Relaxed structures: WMo2

In WMo2, every W atom was replaced by Nb, Ru or Ta. Each began in the structure of WMo2, and the atoms and the lattice relaxed within its symmetry.

RuMo2 (P-3m1), unstable to distortion according to a learned potential, relaxed in PBEsol:
{"group": "P-3m1", "cell": {"a": 4.344, "c": 2.712}, "sites": [["Mo", "2d", "1/3", "2/3", 0.6321], ["Ru", "1a", 0, 0, 0]]}

NbMo2 (P-3m1), held on the lattice of WMo2, relaxed in PBEsol:
{"group": "P-3m1", "cell": {"a": 4.438, "c": 2.72}, "sites": [["Mo", "2d", "1/3", "2/3", 0.663], ["Nb", "1a", 0, 0, 0]]}
